Monoclinic Rb2Ni2Nb4O13 from first principles

The starting structure is that of K2Fe2Nb4O13 (C2/m), with Fe replaced by Ni, and K replaced by Rb.

Method
VASP relaxed the atoms and the lattice in PBE+U, with PBE PAW potentials (O, Ni_pv, Rb_sv, Nb_pv), a 520 eV cutoff, Gaussian smearing of 0.05 eV, U = 6.2 eV on Ni d and 6×6×3 k-points along the computed cell's own vectors. r2SCAN was run once at that geometry, with no U, from the same starting spins. The spins are collinear and spin–orbit coupling is left out, so no moment has an orbital part. An atom's moment is the part within a sphere round it, so the atoms' moments needn't add up to the cell's. In a test, such moments on V to Ni lay typically 0.2 to 0.4 μB from measured ordered moments. In a test, a search of spin orders like the one below ended with antiparallel spins for three in four known antiferromagnets, and with parallel ones for seven in eight ferromagnets.

Computing times, on virtual CPUs of a shared Intel Xeon server
Method | k-points | Work | Runs | Total CPU time
PBE+U (VASP) | 6×6×3 | 1 cell of 21 atoms, relaxed | 3 | 3.3 h
r2SCAN (VASP) | 6×6×3 | 1 cell of 21 atoms, fixed geometry | 1 | 2.4 h
A total includes any relaxation, mostly from another method's geometry, and further runs for band edges, spin states, other properties or references, whose cells and meshes can differ.

The PBE+U formation energy is against the pure elements, each relaxed by the same method but with no U on Ni. It includes the fitted corrections of Wang et al. (2021) that the Materials Project uses: −0.687 eV for each O and −2.541 eV for each Ni. In a test on known compounds, such values lay typically 0.05 eV per atom from measured enthalpies, and over 0.18 in one case of ten. It doesn't show whether the crystal is stable against other compounds.

Results
Property | Method and value
Net spin moment of the 21-atom cell | PBE+U gives 4.00 μB, r2SCAN gives 4.01 μB
Formation energy | PBE+U gives −2.615 eV/atom
Volume | PBE+U gives 14.53 Å³ per atom

In PBE+U the state given has parallel spins, and a gap at the computed k-points. Its spins started with sizes of 3 μB on Ni and 0.6 μB on Nb. The crystal was first relaxed from a start with parallel spins, and one other pattern of signs was then tried at that geometry. The first state is the one given. The other had antiparallel spins that cancel, and lay within 1 meV per atom of Ni of it, above or below. So small a difference leaves the true order open. The relaxation kept the symmetry of the atoms and their starting spins. Any distortions of under 0.02 Å were then averaged out.

Structure
The crystal is monoclinic (C2/m). Its 21-atom cell in JSON:
{"lattice_angstrom": [[0.0, -3.9821, 0.0], [-8.0814, 1.9911, -0.0338], [1.6533, 0.0, -9.4732]], "species": ["O", "O", "O", "O", "O", "O", "O", "O", "O", "O", "O", "O", "O", "Ni", "Ni", "Rb", "Rb", "Nb", "Nb", "Nb", "Nb"], "fractional": [[0.6304, 0.2608, 0.6114], [0.3696, 0.7392, 0.3886], [0.0, 0.0, 0.5], [0.6999, 0.3997, 0.9312], [0.3001, 0.6003, 0.0688], [0.1683, 0.3367, 0.4195], [0.8317, 0.6633, 0.5805], [0.0694, 0.1388, 0.7994], [0.7712, 0.5425, 0.2599], [0.2288, 0.4575, 0.7401], [0.9306, 0.8612, 0.2006], [0.1342, 0.2684, 0.1066], [0.8658, 0.7316, 0.8934], [0.7608, 0.5216, 0.7356], [0.2392, 0.4784, 0.2644], [0.5552, 0.1104, 0.2506], [0.4448, 0.8896, 0.7494], [0.8345, 0.669, 0.0695], [0.8778, 0.7556, 0.4201], [0.1655, 0.331, 0.9305], [0.1222, 0.2444, 0.5799]]}

Spin moments in μB, in the same order of atoms:
PBE+U: 0.03 0.03 0.00 0.03 0.03 0.02 0.02 0.00 0.05 0.05 0.00 0.02 0.02 1.79 1.79 0.00 0.00 0.01 0.02 0.01 0.02
r2SCAN: 0.04 0.04 0.00 0.04 0.04 0.04 0.04 0.01 0.09 0.09 0.01 0.04 0.04 1.68 1.68 0.00 0.00 0.01 0.01 0.01 0.01